Relaxed structures: SrCaIr2Fe2Ge4

In SrCaIr2Fe2Ge4, every Ge atom was replaced by Si or Sn. Each began in the structure of SrCaIr2Fe2Ge4, and the atoms and the lattice relaxed within its symmetry.

SrCaIr2Fe2Ge4 (C222), spin-polarized, relaxed in PBEsol:
{"group": "C222", "cell": {"a": 5.785, "b": 10.394, "c": 5.788}, "sites": [["Ca", "2c", 0, 0.5, 0.5], ["Fe", "4k", 0.25, 0.25, 0.2529], ["Ge", "4g", 0, 0.369, 0], ["Ge", "4h", 0, 0.1283, 0.5], ["Ir", "4k", 0.25, 0.25, 0.7469], ["Sr", "2a", 0, 0, 0]]}

SrCaIr2Fe2Ge4 (C222), spin-polarized, relaxed in r2SCAN+rVV10:
{"group": "C222", "cell": {"a": 5.766, "b": 10.76, "c": 5.795}, "sites": [["Ca", "2c", 0, 0.5, 0.5], ["Fe", "4k", 0.25, 0.25, 0.2552], ["Ge", "4g", 0, 0.3741, 0], ["Ge", "4h", 0, 0.1205, 0.5], ["Ir", "4k", 0.25, 0.25, 0.7441], ["Sr", "2a", 0, 0, 0]]}

SrCaIr2Fe2Si4 (C222), relaxed in PBEsol:
{"group": "C222", "cell": {"a": 5.71, "b": 9.967, "c": 5.711}, "sites": [["Ca", "2c", 0, 0.5, 0.5], ["Fe", "4k", 0.25, 0.25, 0.2527], ["Ir", "4k", 0.25, 0.25, 0.7473], ["Si", "4g", 0, 0.3653, 0], ["Si", "4h", 0, 0.1321, 0.5], ["Sr", "2a", 0, 0, 0]]}

SrCaIr2Fe2Si4 (C222), relaxed in r2SCAN+rVV10:
{"group": "C222", "cell": {"a": 5.733, "b": 10.004, "c": 5.735}, "sites": [["Ca", "2c", 0, 0.5, 0.5], ["Fe", "4k", 0.25, 0.25, 0.2527], ["Ir", "4k", 0.25, 0.25, 0.7473], ["Si", "4g", 0, 0.3633, 0], ["Si", "4h", 0, 0.1341, 0.5], ["Sr", "2a", 0, 0, 0]]}

SrCaIr2Fe2Si4 (C222), relaxed in HSE06:
{"group": "C222", "cell": {"a": 5.776, "b": 9.931, "c": 5.775}, "sites": [["Ca", "2c", 0, 0.5, 0.5], ["Fe", "4k", 0.25, 0.25, 0.2522], ["Ir", "4k", 0.25, 0.25, 0.7479], ["Si", "4g", 0, 0.3586, 0], ["Si", "4h", 0, 0.1398, 0.5], ["Sr", "2a", 0, 0, 0]]}

SrCaIr2Fe2Sn4 (C222), spin-polarized, not the ground state, unstable to distortion according to a learned potential, relaxed in PBEsol:
{"group": "C222", "cell": {"a": 6.051, "b": 11.539, "c": 6.079}, "sites": [["Ca", "2c", 0, 0.5, 0.5], ["Fe", "4k", 0.25, 0.25, 0.2547], ["Ir", "4k", 0.25, 0.25, 0.7463], ["Sn", "4g", 0, 0.3727, 0], ["Sn", "4h", 0, 0.1242, 0.5], ["Sr", "2a", 0, 0, 0]]}

SrCaIr2Fe2Sn4 (C222), spin-polarized, not the ground state, unstable to distortion according to a learned potential, relaxed in r2SCAN+rVV10:
{"group": "C222", "cell": {"a": 6.045, "b": 11.86, "c": 6.087}, "sites": [["Ca", "2c", 0, 0.5, 0.5], ["Fe", "4k", 0.25, 0.25, 0.2656], ["Ir", "4k", 0.25, 0.25, 0.7374], ["Sn", "4g", 0, 0.3722, 0], ["Sn", "4h", 0, 0.1184, 0.5], ["Sr", "2a", 0, 0, 0]]}

SrCaIr2Fe2Sn4 (C222), spin-polarized, not the ground state, unstable to distortion according to a learned potential, relaxed in HSE06:
{"group": "C222", "cell": {"a": 6.083, "b": 11.992, "c": 6.123}, "sites": [["Ca", "2c", 0, 0.5, 0.5], ["Fe", "4k", 0.25, 0.25, 0.2733], ["Ir", "4k", 0.25, 0.25, 0.7344], ["Sn", "4g", 0, 0.3724, 0], ["Sn", "4h", 0, 0.1168, 0.5], ["Sr", "2a", 0, 0, 0]]}

SrCaIr2Fe2Si4 (C222), held on the lattice of SrCaIr2Fe2Ge4, relaxed in r2SCAN:
{"group": "C222", "cell": {"a": 5.796, "b": 10.795, "c": 5.823}, "sites": [["Ca", "2c", 0, 0.5, 0.5], ["Fe", "4k", 0.25, 0.25, 0.2521], ["Ir", "4k", 0.25, 0.25, 0.748], ["Si", "4g", 0, 0.3519, 0], ["Si", "4h", 0, 0.1456, 0.5], ["Sr", "2a", 0, 0, 0]]}

SrCaIr2Fe2Si4 (C222), held on the lattice of SrCaIr2Fe2Ge4, relaxed in PBEsol:
{"group": "C222", "cell": {"a": 5.785, "b": 10.394, "c": 5.788}, "sites": [["Ca", "2c", 0, 0.5, 0.5], ["Fe", "4k", 0.25, 0.25, 0.2527], ["Ir", "4k", 0.25, 0.25, 0.7474], ["Si", "4g", 0, 0.3587, 0], ["Si", "4h", 0, 0.1382, 0.5], ["Sr", "2a", 0, 0, 0]]}

SrCaIr2Fe2Si4 (C222), held on the lattice of SrCaIr2Fe2Ge4, relaxed in r2SCAN+rVV10:
{"group": "C222", "cell": {"a": 5.766, "b": 10.761, "c": 5.794}, "sites": [["Ca", "2c", 0, 0.5, 0.5], ["Fe", "4k", 0.25, 0.25, 0.2522], ["Ir", "4k", 0.25, 0.25, 0.7478], ["Si", "4g", 0, 0.3535, 0], ["Si", "4h", 0, 0.1438, 0.5], ["Sr", "2a", 0, 0, 0]]}

SrCaIr2Fe2Si4 (C222), held on the lattice of SrCaIr2Fe2Ge4, relaxed in HSE06:
{"group": "C222", "cell": {"a": 5.801, "b": 10.89, "c": 5.812}, "sites": [["Ca", "2c", 0, 0.5, 0.5], ["Fe", "4k", 0.25, 0.25, 0.2513], ["Ir", "4k", 0.25, 0.25, 0.7485], ["Si", "4g", 0, 0.3456, 0], ["Si", "4h", 0, 0.1526, 0.5], ["Sr", "2a", 0, 0, 0]]}
